Relaxed structures: TiVN2

Films of TiVN2 with (110) faces were cut to different thicknesses. Each has the bulk's composition, and bare surfaces. Indices refer to the conventional cell of the ordered crystal (P4/mmm). On the cubic axes of the simpler crystal in which Ti and V aren't told apart, (110) is of the type {100}. The in-plane lattice was held at the bulk's, and all atoms relaxed.

The (110) surface of TiVN2 (P4/mmm), 4.1 Å film, relaxed in PBEsol (Quantum ESPRESSO):
8
Lattice="4.145 0 0 0 4.137 0 0 0 15.0697" pbc="T T F"
N 0 0 6.424
N 2.073 2.069 6.434
Ti 2.073 0 6.581
V 0 2.069 6.662
V 0 0 8.407
Ti 2.073 2.069 8.488
N 2.073 0 8.635
N 0 2.069 8.645

The (110) surface of TiVN2 (P4/mmm), 6.2 Å film, spin-polarized, relaxed in PBEsol (Quantum ESPRESSO):
12
Lattice="4.145 0 0 0 4.137 0 0 0 17.1394" pbc="T T F"
N 0 0 6.417
N 2.073 2.069 6.431
Ti 2.073 0 6.603
V 0 2.069 6.677
V 0 0 8.57
N 2.073 0 8.57
N 0 2.069 8.57
Ti 2.073 2.069 8.57
Ti 2.073 0 10.537
V 0 2.069 10.463
N 0 0 10.722
N 2.073 2.069 10.708

The (110) surface of TiVN2 (P4/mmm), 8.3 Å film, relaxed in PBEsol (Quantum ESPRESSO):
16
Lattice="4.145 0 0 0 4.137 0 0 0 19.2091" pbc="T T F"
N 0 0 6.369
N 2.073 2.069 6.453
Ti 2.073 0 6.566
V 0 2.069 6.66
V 0 0 8.464
N 2.073 0 8.536
N 0 2.069 8.599
Ti 2.073 2.069 8.583
N 0 0 10.61
Ti 2.073 0 10.626
V 0 2.069 10.745
N 2.073 2.069 10.673
V 0 0 12.549
Ti 2.073 2.069 12.643
N 2.073 0 12.756
N 0 2.069 12.84

The (110) surface of TiVN2 (P4/mmm), 10.3 Å film, relaxed in PBEsol (Quantum ESPRESSO):
20
Lattice="4.145 0 0 0 4.137 0 0 0 21.2788" pbc="T T F"
N 0 0 6.414
N 2.073 2.069 6.438
Ti 2.073 0 6.593
V 0 2.069 6.7
V 0 0 8.57
N 2.073 0 8.557
N 0 2.069 8.6
Ti 2.073 2.069 8.584
N 0 0 10.639
Ti 2.073 0 10.639
V 0 2.069 10.639
N 2.073 2.069 10.639
V 0 0 12.709
N 2.073 0 12.722
N 0 2.069 12.679
Ti 2.073 2.069 12.695
V 0 2.069 14.579
Ti 2.073 0 14.686
N 2.073 2.069 14.84
N 0 0 14.865
